Crystal record: LaRu4As12 (Im-3)

LaRu4As12 was modelled from LaRu4P12 (Im-3) by replacing P by As.

PBEsol: plane-wave DFT (GPAW), gave the structure
PET-OMAD-S: machine-learned potential, relaxed for itself
PBE: plane-wave DFT (VASP), relaxed for itself

Computing times, on virtual CPUs of a shared server
Method | k-points | One run
PBEsol (GPAW) | 5×5×5 | 3.6 min on 2 CPUs
PBE (VASP) | 5×5×5 | not given
rSCAN (VASP) | 5×5×5 | not given
PET-OMAD-S | n/a | under 1 s on 1 CPU
One run is the wall time to compute the 17-atom cell from scratch, at fixed geometry with those k-points, plus any analysis of its bands, orbitals and charges, which differs between methods.

The density of states is a broadened average over interpolated bands, and can be 20% or more from the value at the Fermi level itself. The orbitals' densities at the program's own Fermi level add up to more than the PBEsol density of states. Two such values in three are over 10% too low, and some by half.

Formation energy (eV/atom): PBEsol gives −0.515, PET-OMAD-S gives −0.488, PBE gives −0.481
Volume per atom (Å³): PBEsol gives 18.06, PET-OMAD-S gives 18.07, PBE gives 18.73
Bulk modulus (GPa): PET-OMAD-S gives 123
Density of states within 0.4 eV of E_F (states/eV per atom): PBEsol gives 0.26, PBE gives 0.27
Shear modulus (GPa): PET-OMAD-S gives 77
Debye temperature from elasticity (K): PET-OMAD-S gives 396
Highest phonon at Γ (cm⁻¹): PET-OMAD-S gives 260

It has no band gap in PBEsol, and the states at the Fermi level are mainly As p and Ru d.

The measured lattice constant a is 8.5081 Å (quoted by Tütüncü et al., 2017; one of 2 reports), while PBEsol gives 8.499 Å. The measured volume per atom is 18.11 Å³ (quoted by Tütüncü et al., 2017; one of 2 reports), while PBEsol gives 18.06 Å³.

At 0 K, local-orbital PBE in the program CP2K finds no imaginary vibration at the zone centre.

{"space_group": "Im-3 (No. 204)", "abc_angstrom": [8.499, 8.499, 8.499], "angles": [90, 90, 90], "sites": [["As", "24g", 0, 0.3496, 0.1511], ["Ru", "8c", 0.25, 0.25, 0.25], ["La", "2a", 0, 0, 0]]}